Relaxed structures: GeSiC2

Biaxial strain was applied to GeSiC2 in the (11-20) plane. Positive strain is tensile. The atoms and the rest of the lattice relaxed, so that the only stress is the imposed one.

GeSiC2 (R3m), -1.2% biaxial strain in the (11-20) plane, relaxed in PBEsol (Quantum ESPRESSO):
{"group": "Cm", "cell": {"a": 5.386, "b": 3.158, "c": 5.613, "beta": 108.65}, "sites": [["C", "2a", 0.0158, 0.5, 0.5449], ["C", "2a", 0.1128, 0.5, 0.8403], ["Ge", "2a", 0.1345, 0, 0.4053], ["Si", "2a", 0.4869, 0.5, 0.9596]]}

GeSiC2 (R3m), -2.4% biaxial strain in the (11-20) plane, relaxed in PBEsol (Quantum ESPRESSO):
{"group": "Cm", "cell": {"a": 5.32, "b": 3.172, "c": 5.545, "beta": 108.65}, "sites": [["C", "2a", 0.0162, 0.5, 0.5441], ["C", "2a", 0.1126, 0.5, 0.8413], ["Ge", "2a", 0.1334, 0, 0.4046], ["Si", "2a", 0.4878, 0.5, 0.9599]]}

GeSiC2 (R3m), -3.6% biaxial strain in the (11-20) plane, relaxed in PBEsol (Quantum ESPRESSO):
{"group": "Cm", "cell": {"a": 5.255, "b": 3.187, "c": 5.477, "beta": 108.65}, "sites": [["C", "2a", 0.0169, 0.5, 0.5433], ["C", "2a", 0.1122, 0.5, 0.8424], ["Ge", "2a", 0.1324, 0, 0.4041], ["Si", "2a", 0.4886, 0.5, 0.9601]]}

GeSiC2 (R3m), -3.6% biaxial strain in the (11-20) plane, other dimensions held, relaxed in PBEsol (Quantum ESPRESSO):
{"group": "Cm", "cell": {"a": 5.255, "b": 3.147, "c": 5.477, "beta": 108.65}, "sites": [["C", "2a", 0.0165, 0.5, 0.5437], ["C", "2a", 0.1125, 0.5, 0.8422], ["Ge", "2a", 0.1328, 0, 0.4037], ["Si", "2a", 0.4882, 0.5, 0.9604]]}
